Relaxed structures: PbReF6

In PbReF6, every Pb atom was replaced by Sr, Sn or Ba. Each began in the structure of PbReF6, and the atoms and the lattice relaxed within its symmetry.

PbReF6 (R-3), spin-polarized, relaxed in PBEsol (GPAW):
{"group": "R-3", "cell": {"a": 5.529, "c": 15.649}, "sites": [["F", "18f", 0.004, 0.7164, 0.5738], ["Pb", "3a", 0, 0, 0], ["Re", "3b", 0, 0, 0.5]]}

SnReF6 (R-3), held on the lattice of PbReF6, spin-polarized, relaxed in PBEsol (GPAW):
{"group": "R-3", "cell": {"a": 5.526, "c": 15.651}, "sites": [["F", "18f", 0.0247, 0.727, 0.5739], ["Re", "3b", 0, 0, 0.5], ["Sn", "3a", 0, 0, 0]]}
